Relaxed structures: W2Mo

In W2Mo, every Mo atom was replaced by Ti, Nb or Ta. Each began in the structure of W2Mo, and the atoms and the lattice relaxed within its symmetry.

W2Mo (I4/mmm), relaxed in PBEsol (GPAW):
{"group": "I4/mmm", "cell": {"a": 3.145, "c": 9.439}, "sites": [["Mo", "2a", 0, 0, 0], ["W", "4e", 0, 0, 0.3334]]}

W2Mo (I4/mmm), relaxed in rSCAN (VASP):
{"group": "I4/mmm", "cell": {"a": 3.154, "c": 9.457}, "sites": [["Mo", "2a", 0, 0, 0], ["W", "4e", 0, 0, 0.333]]}

W2Mo (I4/mmm), relaxed in PBE (CP2K):
{"group": "I4/mmm", "cell": {"a": 3.169, "c": 9.515}, "sites": [["Mo", "2a", 0, 0, 0], ["W", "4e", 0, 0, 0.3332]]}

W2Ti (I4/mmm), relaxed in PBEsol (GPAW):
{"group": "I4/mmm", "cell": {"a": 3.14, "c": 9.5}, "sites": [["Ti", "2a", 0, 0, 0], ["W", "4e", 0, 0, 0.328]]}

W2Ti (I4/mmm), relaxed in rSCAN (VASP):
{"group": "I4/mmm", "cell": {"a": 3.15, "c": 9.535}, "sites": [["Ti", "2a", 0, 0, 0], ["W", "4e", 0, 0, 0.3264]]}

W2Nb (I4/mmm), relaxed in PBEsol (GPAW):
{"group": "I4/mmm", "cell": {"a": 3.184, "c": 9.589}, "sites": [["Nb", "2a", 0, 0, 0], ["W", "4e", 0, 0, 0.3302]]}

W2Nb (I4/mmm), relaxed in rSCAN (VASP):
{"group": "I4/mmm", "cell": {"a": 3.197, "c": 9.651}, "sites": [["Nb", "2a", 0, 0, 0], ["W", "4e", 0, 0, 0.3289]]}

W2Ta (I4/mmm), relaxed in PBEsol (GPAW):
{"group": "I4/mmm", "cell": {"a": 3.185, "c": 9.61}, "sites": [["Ta", "2a", 0, 0, 0], ["W", "4e", 0, 0, 0.3297]]}

W2Ta (I4/mmm), relaxed in rSCAN (VASP):
{"group": "I4/mmm", "cell": {"a": 3.19, "c": 9.651}, "sites": [["Ta", "2a", 0, 0, 0], ["W", "4e", 0, 0, 0.3288]]}

W2Nb (I4/mmm), held on the lattice of W2Mo, relaxed in PBEsol (GPAW):
{"group": "I4/mmm", "cell": {"a": 3.145, "c": 9.439}, "sites": [["Nb", "2a", 0, 0, 0], ["W", "4e", 0, 0, 0.3307]]}

W2Nb (I4/mmm), held on the lattice of W2Mo, relaxed in rSCAN (VASP):
{"group": "I4/mmm", "cell": {"a": 3.154, "c": 9.457}, "sites": [["Nb", "2a", 0, 0, 0], ["W", "4e", 0, 0, 0.3295]]}

W2Nb (I4/mmm), held on the lattice of W2Mo, relaxed in PBE (CP2K):
{"group": "I4/mmm", "cell": {"a": 3.169, "c": 9.515}, "sites": [["Nb", "2a", 0, 0, 0], ["W", "4e", 0, 0, 0.3304]]}
